Tetragonal RuFeSi4 from first principles

This crystal was built from RuCoSi4 (P4/mmm; itself made from CoSi2 by substitution) by replacing Co by Fe.

Quantum ESPRESSO relaxed the cell in PBE, with GBRV 1.5 ultrasoft PBE pseudopotentials, cutoffs of 45 Ry for the orbitals and 360 Ry for the density, and Gaussian smearing of 0.1 eV. A copy was also relaxed with the machine-learned potential PET-OMat-S and AM05 (VASP).

Computing times, on virtual CPUs of a shared server
Method | k-points | One run
PBE (Quantum ESPRESSO) | 9×9×6 | 2.3 min on 2 CPUs
AM05 (VASP) | 9×9×6 | not given
PET-OMat-S | n/a | under 1 s on 1 CPU
One run is the wall time to compute the 6-atom cell from scratch, at fixed geometry with those k-points, plus any analysis of its bands, orbitals and charges, which differs between methods.

A machine-learned potential finds that this structure, once disturbed, distorts and gains at least 133 meV per atom. The density of states is a broadened average over interpolated bands, and can be 20% or more from the value at the Fermi level itself. The properties listed below are for a state with no moment on Fe.

Formation energy (eV/atom): PBE gives −0.272, PET-OMat-S gives −0.279, AM05 gives −0.393
Volume per atom (Å³): PBE gives 13.95, PET-OMat-S gives 14.04, AM05 gives 13.57
Density of states at E_F (states/eV per atom): PBE gives 0.62, AM05 gives 0.57

It has no band gap in PBE.

At 0 K, PET-OMat-S finds almost no stiffness against one strain.

The crystal is tetragonal (P4/mmm). Its primitive cell in extended XYZ format, in Å:
6
Lattice="3.6983 0 0 0 3.6983 0 0 0 6.1194" pbc="T T T"
Si 1.849 0 4.742
Si 1.849 0 1.377
Si 0 1.849 1.377
Si 0 1.849 4.742
Fe 0 0 0
Ru 1.849 1.849 3.06